Relaxed structures: GeSe2

Films of GeSe2 with (010) faces were cut to different thicknesses. Each has the bulk's composition, and bare surfaces. The in-plane lattice was held at the bulk's, and all atoms relaxed.

GeSe2 (Fdd2), relaxed in PBEsol (GPAW):
{"group": "Fdd2", "cell": {"a": 12.396, "b": 23.552, "c": 7.081}, "sites": [["Ge", "8a", 0, 0, 0.0057], ["Ge", "16b", 0.1213, 0.1392, 0.9877], ["Se", "16b", 0.0454, 0.0758, 0.2149], ["Se", "16b", 0.0554, 0.13, 0.6735], ["Se", "16b", 0.0852, 0.2327, 0.093]]}

The (010) surface of GeSe2 (Fdd2), 9.8 Å film, relaxed in PBEsol (GPAW):
15
Lattice="7.1389 0.0095 0 -3.5192 6.1437 0 0 0 21.2175" pbc="T T F"
Se 7.099 0.069 6.198
Se 0.146 4.175 6.968
Ge -1.903 5.25 7.68
Ge 2.185 5.12 7.829
Se 3.838 3.439 8.388
Se 1.763 1.052 9.042
Se 5.604 0.378 9.764
Ge 3.393 0.313 10.609
Se -1.301 4.582 11.454
Se 3.58 2.093 12.175
Se 0.471 1.511 12.83
Ge -0.142 3.787 13.388
Ge 5.333 1.235 13.537
Se 1.704 5.067 14.249
Se -1.791 3.136 15.02

The (010) surface of GeSe2 (Fdd2), 15.7 Å film, relaxed in PBEsol (GPAW):
24
Lattice="7.1389 0.0095 0 -3.5192 6.1437 0 0 0 27.1118" pbc="T T F"
Se 0.062 0.538 6.232
Se 0.35 4.775 6.279
Ge -1.696 5.479 7.366
Ge 2.324 5.24 7.6
Se 4.097 3.582 7.885
Se 2.144 1.054 8.967
Se 2.148 5.395 9.977
Ge -0.035 6.122 10.59
Se -1.435 4.279 11.195
Se 3.501 1.757 12.197
Ge -0.4 3.855 13.28
Se 1.848 4.646 13.353
Ge 4.929 0.788 13.832
Se 0.038 1.569 13.758
Se -1.828 4.824 14.915
Se 3.894 1.212 15.916
Ge 5.294 3.055 16.522
Se 0.338 2.318 17.135
Se 3.954 4.13 18.145
Se 2.287 0.505 19.227
Ge 0.514 2.163 19.512
Ge 3.633 2.412 19.745
Se 5.68 1.708 20.833
Se 1.871 3.615 20.88

The (010) surface of GeSe2 (Fdd2), 21.6 Å film, relaxed in PBEsol (GPAW):
33
Lattice="7.1389 0.0095 0 -3.5192 6.1437 0 0 0 33.006" pbc="T T F"
Se 0.218 5.058 6.22
Se -0.066 0.815 6.32
Ge -1.825 5.672 7.365
Ge 2.19 5.424 7.579
Se 3.963 3.752 7.772
Se 2.031 1.136 9.075
Se 2.013 5.383 9.96
Ge -0.159 6.095 10.627
Se -1.56 4.231 11.142
Se 3.409 1.621 12.351
Ge -0.44 3.611 13.133
Se 1.796 4.427 13.245
Se 0.07 1.306 13.363
Ge 4.992 0.575 13.788
Se -1.93 4.427 14.79
Se 4.397 0.764 16.074
Ge -1.606 2.804 16.503
Se 0.736 2.747 16.932
Se 4.297 3.914 18.216
Ge 0.598 2.138 19.218
Se 5.977 0.61 19.643
Se 2.411 0.7 19.761
Ge 4.246 2.216 19.873
Se 0.497 4.032 20.655
Se 4.279 3.496 21.864
Ge 1.962 3.23 22.379
Se 1.477 0.996 23.046
Se 1.612 4.975 23.931
Se -1.622 4.633 25.234
Ge 1.353 0.865 25.427
Ge 3.169 4.454 25.641
Se 6.47 0.479 26.686
Se 2.666 2.381 26.786
